Computed properties of Ag3PSe3 (R3c)

This crystal was modelled from Ag3AsSe3 (R3c) by replacing As by P.

PBE: plane-wave DFT (Quantum ESPRESSO), gave the structure
mBJ: DFT with a model potential (VASP), at the PBE geometry
PET-OMat-S+D3(BJ): machine-learned potential, relaxed for itself
AM05: plane-wave DFT (VASP), at the PBE geometry

Computing times, on virtual CPUs of a shared server
Method | k-points | One run
PBE (Quantum ESPRESSO) | 4×4×4 | 3.7 min on 8 CPUs
AM05 (VASP) | 4×4×4 | not given
mBJ (VASP) | 4×4×4 | not given
PET-OMat-S+D3(BJ) | n/a | 1 s on 1 CPU
One run is the wall time to compute the 14-atom cell from scratch, at fixed geometry with those k-points, plus any analysis of its bands, orbitals and charges, which differs between methods.

A machine-learned potential finds that this structure, once disturbed, distorts and gains at least 12 meV per atom. The formation energy's elemental references include orthorhombic P.

The crystal is trigonal (R3c). Its primitive cell in fractional coordinates:
a, b, c = 7.196, 7.196, 7.196 Å; α, β, γ = 101.95°, 101.95°, 101.95°
P 0.4923 0.4923 0.4923
P 0.9923 0.9923 0.9923
Se 0.7812 0.7627 0.0913
Se 0.7627 0.0913 0.7812
Se 0.2812 0.5913 0.2626
Se 0.5913 0.2626 0.2812
Se 0.2626 0.2812 0.5913
Se 0.0913 0.7812 0.7627
Ag 0.9732 0.4185 0.7646
Ag 0.4185 0.7646 0.9732
Ag 0.7646 0.9732 0.4185
Ag 0.2646 0.9185 0.4732
Ag 0.9185 0.4732 0.2646
Ag 0.4732 0.2646 0.9185

Ag has 3 Se at 2.56 to 2.88 Å; P has 3 Se at 2.33 Å.

At 0 K, PET-OMat-S+D3(BJ) finds a vibration that is very soft or unstable.

Property | Method and value
Band gap (eV) | mBJ gives 1.36, AM05 gives 0.94
Formation energy (eV/atom) | PBE gives −0.064, PET-OMat-S+D3(BJ) gives −0.016
Volume per atom (Å³) | PBE gives 24.59, PET-OMat-S+D3(BJ) gives 21.85